Relaxed structures: InSb

Films of InSb with (11-20) faces were cut to different thicknesses. Each has the bulk's composition, and bare surfaces. The in-plane lattice was held at the bulk's, and all atoms relaxed.

The (11-20) surface of InSb (P63mc), 4.6 Å film, relaxed in PBEsol (VASP):
8
Lattice="7.568 0 0 0 7.9668 0 0 0 15.2997" pbc="T T F"
Sb 6.381 1.202 6.19
Sb 2.597 6.764 6.19
In 3.836 1.04 7.337
In 0.052 6.926 7.337
In 0.052 2.943 7.963
In 3.836 5.023 7.963
Sb 2.597 2.78 9.11
Sb 6.381 5.186 9.11

The (11-20) surface of InSb (P63mc), 6.9 Å film, relaxed in PBEsol (VASP):
12
Lattice="7.568 0 0 0 7.9668 0 0 0 17.5992" pbc="T T F"
Sb 6.504 1.513 6.239
Sb 2.72 6.453 6.239
In 3.871 0.923 6.986
In 0.087 7.042 6.986
In 7.294 2.488 8.8
Sb 2.608 2.712 8.8
Sb 6.392 5.254 8.8
In 3.51 5.478 8.8
In 3.871 0.923 10.613
In 0.087 7.042 10.613
Sb 6.504 1.513 11.36
Sb 2.72 6.453 11.36

The (11-20) surface of InSb (P63mc), 9.2 Å film, relaxed in PBEsol (VASP):
16
Lattice="7.568 0 0 0 7.9668 0 0 0 19.8988" pbc="T T F"
Sb 6.51 1.454 6.229
Sb 2.726 6.512 6.229
In 3.921 0.903 7.119
In 0.136 7.063 7.119
In 7.361 2.566 8.685
In 3.577 5.4 8.685
Sb 2.643 2.704 8.849
Sb 6.427 5.261 8.849
Sb 6.427 1.278 11.05
Sb 2.643 6.688 11.05
In 3.577 1.417 11.214
In 7.361 6.549 11.214
In 0.136 3.079 12.78
In 3.92 4.886 12.78
Sb 2.726 2.528 13.67
Sb 6.51 5.437 13.67
